Relaxed structures: Pb2CdSn3S6

In Pb2CdSn3S6, every Cd atom was replaced by Zn or Hg. Each began in the structure of Pb2CdSn3S6, and the atoms and the lattice relaxed within its symmetry.

Pb2CdSn3S6 (C2/m), relaxed in HSEsol (our DFT code):
{"group": "C2/m", "cell": {"a": 17.773, "b": 4.093, "c": 8.18, "beta": 103.73}, "sites": [["Cd", "2c", 0, 0, 0.5], ["Pb", "4i", 0.1651, 0.5, 0.8316], ["S", "4i", 0.0061, 0.5, 0.2564], ["S", "4i", 0.1476, 0, 0.5703], ["S", "4i", 0.1637, 0, 0.0872], ["Sn", "2a", 0, 0, 0], ["Sn", "4i", 0.159, 0.5, 0.3375]]}

Pb2CdSn3S6 (C2/m), relaxed in HSE06 (our DFT code):
{"group": "C2/m", "cell": {"a": 17.936, "b": 4.128, "c": 8.412, "beta": 101.49}, "sites": [["Cd", "2c", 0, 0, 0.5], ["Pb", "4i", 0.1688, 0.5, 0.8329], ["S", "4i", 0.0044, 0.5, 0.2527], ["S", "4i", 0.1443, 0, 0.5451], ["S", "4i", 0.1621, 0, 0.0586], ["Sn", "2a", 0, 0, 0], ["Sn", "4i", 0.1533, 0.5, 0.3349]]}

Pb2CdSn3S6 (C2/m), relaxed in optB88-vdW (CP2K):
{"group": "C2/m", "cell": {"a": 18.202, "b": 4.206, "c": 8.404, "beta": 103.59}, "sites": [["Cd", "2c", 0, 0, 0.5], ["Pb", "4i", 0.1656, 0.5, 0.8324], ["S", "4i", 0.006, 0.5, 0.2579], ["S", "4i", 0.1486, 0, 0.5706], ["S", "4i", 0.1651, 0, 0.0853], ["Sn", "2a", 0, 0, 0], ["Sn", "4i", 0.1597, 0.5, 0.337]]}

Pb2ZnSn3S6 (C2/m), unstable to distortion according to a learned potential, relaxed in HSEsol (our DFT code):
{"group": "C2/m", "cell": {"a": 17.858, "b": 4.064, "c": 8.215, "beta": 109.69}, "sites": [["Pb", "4i", 0.1603, 0.5, 0.8431], ["S", "4i", 0.0103, 0.5, 0.2596], ["S", "4i", 0.1342, 0, 0.6018], ["S", "4i", 0.1676, 0, 0.1375], ["Sn", "2a", 0, 0, 0], ["Sn", "4i", 0.1658, 0.5, 0.361], ["Zn", "2c", 0, 0, 0.5]]}

Pb2ZnSn3S6 (C2/m), unstable to distortion according to a learned potential, relaxed in HSE06 (our DFT code):
{"group": "C2/m", "cell": {"a": 18.046, "b": 4.125, "c": 8.374, "beta": 108.7}, "sites": [["Pb", "4i", 0.159, 0.5, 0.8346], ["S", "4i", 0.0104, 0.5, 0.2543], ["S", "4i", 0.1325, 0, 0.5968], ["S", "4i", 0.1675, 0, 0.1308], ["Sn", "2a", 0, 0, 0], ["Sn", "4i", 0.1629, 0.5, 0.3495], ["Zn", "2c", 0, 0, 0.5]]}

Pb2ZnSn3S6 (C2/m), unstable to distortion according to a learned potential, relaxed in optB88-vdW (CP2K):
{"group": "C2/m", "cell": {"a": 18.188, "b": 4.202, "c": 8.399, "beta": 106.54}, "sites": [["Pb", "4i", 0.1608, 0.5, 0.834], ["S", "4i", 0.0097, 0.5, 0.2577], ["S", "4i", 0.1322, 0, 0.5844], ["S", "4i", 0.1682, 0, 0.1131], ["Sn", "2a", 0, 0, 0], ["Sn", "4i", 0.1612, 0.5, 0.3456], ["Zn", "2c", 0, 0, 0.5]]}

Pb2HgSn3S6 (C2/m), relaxed in HSEsol (our DFT code):
{"group": "C2/m", "cell": {"a": 17.815, "b": 4.13, "c": 8.413, "beta": 107.76}, "sites": [["Hg", "2c", 0, 0, 0.5], ["Pb", "4i", 0.1605, 0.5, 0.8305], ["S", "4i", 0.0113, 0.5, 0.2393], ["S", "4i", 0.1418, 0, 0.5915], ["S", "4i", 0.1687, 0, 0.1158], ["Sn", "2a", 0, 0, 0], ["Sn", "4i", 0.1627, 0.5, 0.3355]]}

Pb2HgSn3S6 (C2/m), relaxed in HSE06 (our DFT code):
{"group": "C2/m", "cell": {"a": 18.036, "b": 4.176, "c": 8.69, "beta": 107.9}, "sites": [["Hg", "2c", 0, 0, 0.5], ["Pb", "4i", 0.1594, 0.5, 0.8255], ["S", "4i", 0.0113, 0.5, 0.2336], ["S", "4i", 0.1401, 0, 0.5966], ["S", "4i", 0.1692, 0, 0.1195], ["Sn", "2a", 0, 0, 0], ["Sn", "4i", 0.161, 0.5, 0.3265]]}

Pb2HgSn3S6 (C2/m), relaxed in optB88-vdW (CP2K):
{"group": "C2/m", "cell": {"a": 18.159, "b": 4.255, "c": 8.548, "beta": 105.49}, "sites": [["Hg", "2c", 0, 0, 0.5], ["Pb", "4i", 0.1627, 0.5, 0.8302], ["S", "4i", 0.0097, 0.5, 0.2413], ["S", "4i", 0.1441, 0, 0.577], ["S", "4i", 0.1688, 0, 0.0955], ["Sn", "2a", 0, 0, 0], ["Sn", "4i", 0.16, 0.5, 0.3308]]}

Pb2ZnSn3S6 (C2/m), held on the lattice of Pb2CdSn3S6, relaxed in HSEsol (our DFT code):
{"group": "C2/m", "cell": {"a": 17.757, "b": 4.092, "c": 8.187, "beta": 103.37}, "sites": [["Pb", "4i", 0.1644, 0.5, 0.8386], ["S", "4i", 0.0059, 0.5, 0.2559], ["S", "4i", 0.1317, 0, 0.5608], ["S", "4i", 0.1633, 0, 0.0828], ["Sn", "2a", 0, 0, 0], ["Sn", "4i", 0.1542, 0.5, 0.3472], ["Zn", "2c", 0, 0, 0.5]]}

Pb2ZnSn3S6 (C2/m), held on the lattice of Pb2CdSn3S6, relaxed in HSE06 (our DFT code):
{"group": "C2/m", "cell": {"a": 17.927, "b": 4.127, "c": 8.418, "beta": 101.33}, "sites": [["Pb", "4i", 0.1679, 0.5, 0.8371], ["S", "4i", 0.0034, 0.5, 0.2502], ["S", "4i", 0.1293, 0, 0.5434], ["S", "4i", 0.1621, 0, 0.061], ["Sn", "2a", 0, 0, 0], ["Sn", "4i", 0.1481, 0.5, 0.3402], ["Zn", "2c", 0, 0, 0.5]]}

Pb2ZnSn3S6 (C2/m), held on the lattice of Pb2CdSn3S6, relaxed in optB88-vdW (CP2K):
{"group": "C2/m", "cell": {"a": 18.2, "b": 4.205, "c": 8.411, "beta": 103.46}, "sites": [["Pb", "4i", 0.1647, 0.5, 0.8401], ["S", "4i", 0.0062, 0.5, 0.2569], ["S", "4i", 0.1311, 0, 0.5631], ["S", "4i", 0.1654, 0, 0.0844], ["Sn", "2a", 0, 0, 0], ["Sn", "4i", 0.1544, 0.5, 0.347], ["Zn", "2c", 0, 0, 0.5]]}
